Relaxed structures: Ba4Ge3O10

In Ba4Ge3O10, every Ge atom was replaced by Ti, Zr or Hf. Each began in the structure of Ba4Ge3O10, and the atoms and the lattice relaxed within its symmetry.

Ba4Ti3O10 (I4/mmm), unstable to distortion according to a learned potential, relaxed in PBEsol (VASP):
{"group": "I4/mmm", "cell": {"a": 3.978, "c": 29.098}, "sites": [["Ba", "4e", 0, 0, 0.2985], ["Ba", "4e", 0, 0, 0.4324], ["O", "4c", 0, 0.5, 0], ["O", "4e", 0, 0, 0.0681], ["O", "4e", 0, 0, 0.2042], ["O", "8g", 0, 0.5, 0.1371], ["Ti", "2a", 0, 0, 0], ["Ti", "4e", 0, 0, 0.1377]]}

Ba4Zr3O10 (I4/mmm), relaxed in PBEsol (VASP):
{"group": "I4/mmm", "cell": {"a": 4.182, "c": 30.01}, "sites": [["Ba", "4e", 0, 0, 0.2963], ["Ba", "4e", 0, 0, 0.431], ["O", "4c", 0, 0.5, 0], ["O", "4e", 0, 0, 0.0697], ["O", "4e", 0, 0, 0.2096], ["O", "8g", 0, 0.5, 0.1392], ["Zr", "2a", 0, 0, 0], ["Zr", "4e", 0, 0, 0.1403]]}

Ba4Hf3O10 (I4/mmm), relaxed in r2SCAN (VASP):
{"group": "I4/mmm", "cell": {"a": 4.162, "c": 30.105}, "sites": [["Ba", "4e", 0, 0, 0.2963], ["Ba", "4e", 0, 0, 0.4313], ["Hf", "2a", 0, 0, 0], ["Hf", "4e", 0, 0, 0.1392], ["O", "4c", 0, 0.5, 0], ["O", "4e", 0, 0, 0.0692], ["O", "4e", 0, 0, 0.2079], ["O", "8g", 0, 0.5, 0.1384]]}

Ba4Hf3O10 (I4/mmm), relaxed in PBEsol (VASP):
{"group": "I4/mmm", "cell": {"a": 4.144, "c": 29.886}, "sites": [["Ba", "4e", 0, 0, 0.2963], ["Ba", "4e", 0, 0, 0.4312], ["Hf", "2a", 0, 0, 0], ["Hf", "4e", 0, 0, 0.1396], ["O", "4c", 0, 0.5, 0], ["O", "4e", 0, 0, 0.0694], ["O", "4e", 0, 0, 0.2087], ["O", "8g", 0, 0.5, 0.1387]]}

Ba4Ti3O10 (I4/mmm), held on the lattice of Ba4Ge3O10, relaxed in r2SCAN (VASP):
{"group": "I4/mmm", "cell": {"a": 3.948, "c": 28.766}, "sites": [["Ba", "4e", 0, 0, 0.2972], ["Ba", "4e", 0, 0, 0.4319], ["O", "4c", 0, 0.5, 0], ["O", "4e", 0, 0, 0.0684], ["O", "4e", 0, 0, 0.2051], ["O", "8g", 0, 0.5, 0.1375], ["Ti", "2a", 0, 0, 0], ["Ti", "4e", 0, 0, 0.138]]}

Ba4Ti3O10 (I4/mmm), held on the lattice of Ba4Ge3O10, relaxed in PBEsol (VASP):
{"group": "I4/mmm", "cell": {"a": 3.935, "c": 28.586}, "sites": [["Ba", "4e", 0, 0, 0.2975], ["Ba", "4e", 0, 0, 0.432], ["O", "4c", 0, 0.5, 0], ["O", "4e", 0, 0, 0.0685], ["O", "4e", 0, 0, 0.2055], ["O", "8g", 0, 0.5, 0.1376], ["Ti", "2a", 0, 0, 0], ["Ti", "4e", 0, 0, 0.1383]]}
